Relaxed structures: Cs2Rb2Ag2PAs

In Cs2Rb2Ag2PAs, every Ag atom was replaced by Cu, Au or Hg. Each began in the structure of Cs2Rb2Ag2PAs, and the atoms and the lattice relaxed within its symmetry.

Cs2Rb2Ag2PAs (Pm), relaxed in r2SCAN (VASP):
{"group": "Pm", "cell": {"a": 6.529, "b": 6.279, "c": 6.965, "beta": 106.85}, "sites": [["Ag", "2c", 0.3454, 0.2552, 0.3424], ["As", "1a", 0.57, 0, 0.6031], ["Cs", "1a", 0.8073, 0, 0.1697], ["Cs", "1b", 0.8975, 0.5, 0.5338], ["P", "1b", 0.1271, 0.5, 0.0943], ["Rb", "1a", 0.1549, 0, 0.8445], ["Rb", "1b", 0.5444, 0.5, 0.8616]]}

Cs2Rb2Cu2PAs (Pm), relaxed in PBEsol (GPAW):
{"group": "Pm", "cell": {"a": 6.206, "b": 6.113, "c": 6.925, "beta": 110.21}, "sites": [["As", "1a", 0.5374, 0, 0.584], ["Cs", "1a", 0.8099, 0, 0.1838], ["Cs", "1b", 0.9013, 0.5, 0.5255], ["Cu", "2c", 0.3465, 0.2657, 0.3428], ["P", "1b", 0.1486, 0.5, 0.1034], ["Rb", "1a", 0.1518, 0, 0.8636], ["Rb", "1b", 0.5498, 0.5, 0.846]]}

Cs2Rb2Au2PAs (Pm), relaxed in r2SCAN (VASP):
{"group": "Pm", "cell": {"a": 6.4, "b": 6.646, "c": 6.848, "beta": 109.51}, "sites": [["As", "1a", 0.4424, 0, 0.3975], ["Au", "2c", 0.6549, 0.2559, 0.6582], ["Cs", "1a", 0.1912, 0, 0.815], ["Cs", "1b", 0.1054, 0.5, 0.4805], ["P", "1b", 0.8589, 0.5, 0.9035], ["Rb", "1a", 0.843, 0, 0.1416], ["Rb", "1b", 0.4575, 0.5, 0.1535]]}

Cs2Rb2Au2PAs (Pm), relaxed in PBEsol (GPAW):
{"group": "Pm", "cell": {"a": 6.379, "b": 6.474, "c": 6.719, "beta": 108.59}, "sites": [["As", "1a", 0.429, 0, 0.3949], ["Au", "2c", 0.6551, 0.2549, 0.6579], ["Cs", "1a", 0.1861, 0, 0.8188], ["Cs", "1b", 0.1109, 0.5, 0.4778], ["P", "1b", 0.8714, 0.5, 0.9054], ["Rb", "1a", 0.8376, 0, 0.1487], ["Rb", "1b", 0.463, 0.5, 0.1466]]}

Cs2Rb2Hg2PAs (Pm), unstable to distortion according to a learned potential, relaxed in PBEsol (GPAW):
{"group": "Pm", "cell": {"a": 6.724, "b": 7.007, "c": 6.826, "beta": 103.54}, "sites": [["As", "1a", 0.6298, 0, 0.64], ["Cs", "1a", 0.7952, 0, 0.166], ["Cs", "1b", 0.8294, 0.5, 0.4794], ["Hg", "2c", 0.3385, 0.1958, 0.3459], ["P", "1b", 0.2118, 0.5, 0.1848], ["Rb", "1a", 0.1658, 0, 0.8124], ["Rb", "1b", 0.4829, 0.5, 0.8175]]}

Cs2Rb2Au2PAs (Pm), held on the lattice of Cs2Rb2Ag2PAs, relaxed in r2SCAN (VASP):
{"group": "Pm", "cell": {"a": 6.528, "b": 6.285, "c": 6.961, "beta": 106.86}, "sites": [["As", "1a", 0.5664, 0, 0.6012], ["Au", "2c", 0.3448, 0.2527, 0.3415], ["Cs", "1a", 0.8063, 0, 0.1753], ["Cs", "1b", 0.8955, 0.5, 0.5268], ["P", "1b", 0.1364, 0.5, 0.1013], ["Rb", "1a", 0.1601, 0, 0.8554], ["Rb", "1b", 0.5377, 0.5, 0.8488]]}

Cs2Rb2Au2PAs (Pm), held on the lattice of Cs2Rb2Ag2PAs, relaxed in PBEsol (GPAW):
{"group": "Pm", "cell": {"a": 6.501, "b": 6.183, "c": 6.801, "beta": 106.67}, "sites": [["As", "1a", 0.5767, 0, 0.6046], ["Au", "2c", 0.3445, 0.2518, 0.3417], ["Cs", "1a", 0.8124, 0, 0.1742], ["Cs", "1b", 0.8897, 0.5, 0.5274], ["P", "1b", 0.1263, 0.5, 0.0982], ["Rb", "1a", 0.1638, 0, 0.8484], ["Rb", "1b", 0.534, 0.5, 0.8556]]}
